Cubic NaRaIrH6 from first principles

The starting structure is a calculated one, made by putting other elements into a structure from the Materials Project or the Crystallography Open Database, with its cell estimated from like compounds, by learned potentials and a fit to DFT's volumes.

Our DFT code relaxed the cell in HSE06, with our DFT code's soft PAW datasets, plane waves to 540 eV, Gaussian smearing of 0.02 eV. A copy was also relaxed with r2SCAN (our DFT code), r2SCAN+rVV10+SOC (our DFT code) and the machine-learned potential PET-MAD-S 1.6.

Computing times, on virtual CPUs of a shared AMD EPYC server
Method | k-points | One run
HSE06 (our DFT code) | 6×6×6 | 38 s on 4 CPUs
HSE06 (VASP) | 3×3×3 | not given
r2SCAN (our DFT code) | 6×6×6 | 23 s on 1 CPU
r2SCAN+rVV10+SOC (our DFT code) | 6×6×6 | 39 s on 1 CPU
HLE17 (VASP) | 6×6×6 | not given
HISS+SOC (our DFT code) | 3×3×3 | 3.6 min on 2 CPUs
PET-MAD-S 1.6 | n/a | under 1 s on 1 CPU
One run is the wall time to compute the 9-atom cell from scratch, at fixed geometry with those k-points, plus any analysis of its bands, orbitals and charges, which differs between methods. Semilocal runs correct the energies, forces and stresses of HSE06 (VASP) for a coarse k-mesh, and a single run's time leaves them out.

Property | HSE06 | r2SCAN | r2SCAN+rVV10+SOC | PET-MAD-S 1.6
Band gap (eV) | 4.53 | 3.55 | 3.21 | n/a
Formation energy (eV/atom) | −0.576 | −0.576 | −0.569 | −0.520
Volume per atom (Å³) | 14.03 | 14.10 | 13.77 | 14.09
Bulk modulus (GPa) | n/a | n/a | n/a | 34
Harmonic-mean electron mass (m_e) | n/a | 0.682 | 0.691 | n/a
Shear modulus (GPa) | n/a | n/a | n/a | 5

In HSE06 the gap is nearly direct; the valence edge is mainly Ir d.

At 0 K, PBEsol in our DFT code finds no imaginary vibration at the zone centre.

{"space_group": "F-43m (No. 216)", "abc_angstrom": [7.964, 7.964, 7.964], "angles": [90, 90, 90], "sites": [["H", "24g", 0.0399, 0.25, 0.25], ["Na", "4a", 0, 0, 0], ["Ir", "4c", 0.25, 0.25, 0.25], ["Ra", "4b", 0, 0, 0.5]]}